PbSnH4 (P4/nmm)

PbSnH4 was modelled from PbSnF4 (P4/nmm) by replacing F by H.

Method
Structure relaxed by r2SCAN+rVV10 in our DFT code. Relaxed separately: rVV10 (our DFT code).

Computing times, on virtual CPUs of a shared Intel Xeon (Granite Rapids) server
Method | k-points | One run
r2SCAN+rVV10 (our DFT code) | 7×7×3 | 40 s on 1 CPU
r2SCAN+rVV10 (VASP) | 7×7×3 | not given
rVV10 (our DFT code) | 7×7×3 | 41 s on 1 CPU
One run is the wall time to compute the 12-atom cell from scratch, at fixed geometry with those k-points, plus any analysis of its bands, orbitals and charges, which differs between methods.

A machine-learned potential finds that this structure, once disturbed, distorts and gains at least 70 meV per atom.

Properties
Property | Method and value
Formation energy (eV/atom) | r2SCAN+rVV10 gives 0.406, rVV10 gives 0.385
Volume per atom (Å³) | r2SCAN+rVV10 gives 13.19, rVV10 gives 14.10
Highest TO phonon at Γ (cm⁻¹) | rVV10 gives 1347

It has no band gap in r2SCAN+rVV10.

Stability
At 0 K, rVV10 finds it unstable, with imaginary vibration at the zone centre (down to 749i cm⁻¹). In r2SCAN+rVV10 it is unstable against its elements.

Structure
{"space_group": "P4/nmm (No. 129, origin choice 1)", "abc_angstrom": [4.163, 4.163, 9.131], "angles": [90, 90, 90], "sites": [["H", "2c", 0, 0.5, 0.3375], ["H", "2b", 0, 0, 0.5], ["H", "4f", 0, 0, 0.1795], ["Sn", "2c", 0, 0.5, 0.1345], ["Pb", "2c", 0.5, 0, 0.3787]]}

Sn has 5 H at 1.85 to 2.12 Å.